Monoclinic Ir3Ni2 from first principles

The starting structure is that of Ir (Fm-3m), with 2/5 of the Ir replaced by Ni in one ordered arrangement.

VASP relaxed the cell in PBEsol, with PBE PAW potentials (Ni, Ir), a 450 eV cutoff, Gaussian smearing of 0.1 eV. A copy was also relaxed with the machine-learned potential SevenNet-l3i5.

Computing times, on virtual CPUs of a shared server
Method | k-points | One run
PBEsol (VASP) | 14×14×14 | 4.2 min on 4 CPUs
SevenNet-l3i5 | n/a | under 1 s on 1 CPU
One run is the wall time to compute the 5-atom cell from scratch, at fixed geometry with those k-points, plus any analysis of its bands, orbitals and charges, which differs between methods.

The density of states is a broadened average over interpolated bands, and can be 20% or more from the value at the Fermi level itself. The properties listed below are for a state with no moment on Ni.

The crystal is monoclinic (C2/m). Its primitive cell in POSCAR format:
Ir3Ni2
1.0
0 -2.6713 0
-4.3741 1.3357 0.026
-1.1594 1.3357 -5.4353
Ni Ir
2 3
Direct
0.103 0.802 0.4039
0.897 0.198 0.5961
0.6955 0.6016 0.7893
0.3045 0.3984 0.2107
0.5 0 0

Property | Method and value
Formation energy (eV/atom) | PBEsol gives 0.021, SevenNet-l3i5 gives 0.033
Volume per atom (Å³) | PBEsol gives 12.72, SevenNet-l3i5 gives 13.14
Bulk modulus (GPa) | SevenNet-l3i5 gives 255
Density of states at E_F (states/eV per atom) | PBEsol gives 1.37

It has no band gap in PBEsol, and the states at the Fermi level are mainly Ir d and Ni d.

At 0 K, SevenNet-l3i5 finds no imaginary vibration in a supercell of 80 atoms. In PBEsol it is unstable against its elements.